Relaxed structures: SiGe

In SiGe, one Si atom in 18 (site 2 of 6) was replaced by B, Al or Sb. All runs used one cell of 36 atoms, in which the atoms and the lattice relaxed.

SiGe (P3m1), relaxed in PBEsol (GPAW):
{"group": "P3m1", "cell": {"a": 3.928, "c": 19.243}, "sites": [["Ge", "1a", 0, 0, 0.1214], ["Ge", "1a", 0, 0, 0.2489], ["Ge", "1a", 0, 0, 0.6271], ["Ge", "1b", "1/3", "2/3", 0.2936], ["Ge", "1b", "1/3", "2/3", 0.7933], ["Ge", "1c", "2/3", "1/3", 0.5822], ["Si", "1a", 0, 0, 0.7517], ["Si", "1b", "1/3", "2/3", 0.4186], ["Si", "1b", "1/3", "2/3", 0.9187], ["Si", "1c", "2/3", "1/3", 0.0797], ["Si", "1c", "2/3", "1/3", 0.4573], ["Si", "1c", "2/3", "1/3", 0.9575]]}

B substituting for Si (site 2 of 6) in SiGe (P3m1), 1 in 18, relaxed in PBEsol (GPAW):
{"group": "P31m", "cell": {"a": 6.739, "c": 19.123}, "sites": [["B", "1a", 0, 0, 0.4558], ["Ge", "1a", 0, 0, 0.5669], ["Ge", "2b", "1/3", "2/3", 0.58], ["Ge", "3c", 0, 0.3252, 0.6236], ["Ge", "3c", 0, 0.3344, 0.1234], ["Ge", "3c", 0, 0.3349, 0.2516], ["Ge", "3c", 0, 0.6653, 0.7917], ["Ge", "3c", 0, 0.6695, 0.2991], ["Si", "1a", 0, 0, 0.0811], ["Si", "1a", 0, 0, 0.9576], ["Si", "2b", "1/3", "2/3", 0.0804], ["Si", "2b", "1/3", "2/3", 0.4548], ["Si", "2b", "1/3", "2/3", 0.9575], ["Si", "3c", 0, 0.331, 0.7488], ["Si", "3c", 0, 0.6663, 0.9178], ["Si", "3c", 0, 0.7012, 0.4251]]}

Al substituting for Si (site 2 of 6) in SiGe (P3m1), 1 in 18, relaxed in PBEsol (GPAW):
{"group": "P31m", "cell": {"a": 6.825, "c": 19.258}, "sites": [["Al", "1a", 0, 0, 0.5449], ["Ge", "1a", 0, 0, 0.4169], ["Ge", "2b", "1/3", "2/3", 0.4182], ["Ge", "3c", 0, 0.3313, 0.7514], ["Ge", "3c", 0, 0.3324, 0.879], ["Ge", "3c", 0, 0.3327, 0.3724], ["Ge", "3c", 0, 0.6637, 0.706], ["Ge", "3c", 0, 0.6675, 0.2064], ["Si", "1a", 0, 0, 0.0428], ["Si", "1a", 0, 0, 0.9207], ["Si", "2b", "1/3", "2/3", 0.0426], ["Si", "2b", "1/3", "2/3", 0.5442], ["Si", "2b", "1/3", "2/3", 0.9201], ["Si", "3c", 0, 0.3346, 0.2477], ["Si", "3c", 0, 0.6568, 0.5811], ["Si", "3c", 0, 0.6668, 0.081]]}

Sb substituting for Si (site 2 of 6) in SiGe (P3m1), 1 in 18, spin-polarized, relaxed in PBEsol (GPAW):
{"group": "P31m", "cell": {"a": 6.85, "c": 19.319}, "sites": [["Ge", "1a", 0, 0, 0.4076], ["Ge", "2b", "1/3", "2/3", 0.417], ["Ge", "3c", 0, 0.3319, 0.7525], ["Ge", "3c", 0, 0.3324, 0.8798], ["Ge", "3c", 0, 0.3386, 0.3709], ["Ge", "3c", 0, 0.6645, 0.709], ["Ge", "3c", 0, 0.6674, 0.2057], ["Sb", "1a", 0, 0, 0.5442], ["Si", "1a", 0, 0, 0.0427], ["Si", "1a", 0, 0, 0.9212], ["Si", "2b", "1/3", "2/3", 0.0424], ["Si", "2b", "1/3", "2/3", 0.5416], ["Si", "2b", "1/3", "2/3", 0.9205], ["Si", "3c", 0, 0.3343, 0.2467], ["Si", "3c", 0, 0.6371, 0.5852], ["Si", "3c", 0, 0.6668, 0.0807]]}
